Crystal record: Ru4Si3Ge3 (C222)

This crystal was built from Ru2Ge3 (P-4c2) by replacing 50% of the Ge by Si in an ordered pattern.

VASP relaxed the cell in r2SCAN, with PBE PAW potentials (Si, Ge_d, Ru_pv), a 500 eV cutoff, Gaussian smearing of 0.02 eV. That geometry also served for the hybrid HSE06 (VASP). A copy was also relaxed with PBEsol (GPAW) and the machine-learned potential PET-MAD-S 1.6.

Computing times, on virtual CPUs of a shared Intel Xeon server
Method | k-points | One run
r2SCAN (VASP) | 4×4×2 | not given
r2SCAN (GPAW) | 4×4×2 | 3.8 min on 8 CPUs
PBEsol (GPAW) | 4×4×2 | 2.1 min on 4 CPUs
TASK (GPAW) | 4×4×2 | 87 s on 8 CPUs
GLLB-SC (GPAW) | 4×4×2 | 4.5 min on 2 CPUs
TPSSh (VASP) | 2×2×1 | not given
HSE06 (VASP) | 2×2×1 | not given
PET-MAD-S 1.6 | n/a | under 1 s on 1 CPU
PBEsol+DMFT (w2dynamics) | 6×6×4 | not given
One run is the wall time to compute the 20-atom cell from scratch, at fixed geometry with those k-points, plus any analysis of its bands, orbitals and charges, which differs between methods. DMFT's k-points and times are for primitive cells, which can have fewer atoms, and one run covers its bands and all the iterations of its loop.

The crystal is orthorhombic, C222 (No. 21), with a = 7.988 Å, b = 8.021 Å, c = 9.069 Å. Its sites are Si 4g (0, 0.328, 0), 8l (0.072, 0.222, 0.342); Ge 4f (0.329, 0, 1/2), 8l (0.285, 0.568, 0.166); Ru 2a (0, 0, 0), 2d (0, 0, 1/2), 4j (0, 1/2, 0.248), 4k (1/4, 1/4, 0.128), 4k (1/4, 1/4, 0.620).

At 0 K, PET-MAD-S 1.6 finds it unstable against strain. Its r2SCAN energy of mixing from Ru2Ge3 and Ru2Si3 in the P-4c2 structure is +24 meV/atom.

Property | Method and value
Band gap (eV) | r2SCAN gives 0.41, HSE06 gives 0.84, PBEsol gives 0.27
Formation energy (eV/atom) | r2SCAN gives −0.436, PBEsol gives −0.509, PET-MAD-S 1.6 gives −0.429
Volume per atom (Å³) | r2SCAN gives 14.53, PBEsol gives 14.36, PET-MAD-S 1.6 gives 14.59
Harmonic-mean electron mass (m_e) | r2SCAN gives 1.609
Harmonic-mean hole mass (m_e) | r2SCAN gives 0.30

In r2SCAN the gap is direct; the conduction edge is mainly Ru d. Dynamical mean-field theory (PBEsol+DMFT in w2dynamics; U = 4.7 eV and J = 0.62 eV on Ru d) describes the paramagnet at 600 K. Such results depend on U and J, and a gap is typically 0.6 eV off. The paramagnet is an insulator, whose gap is set by a wide band with few states. It has a gap of about 0.2 eV and no large unscreened d moment.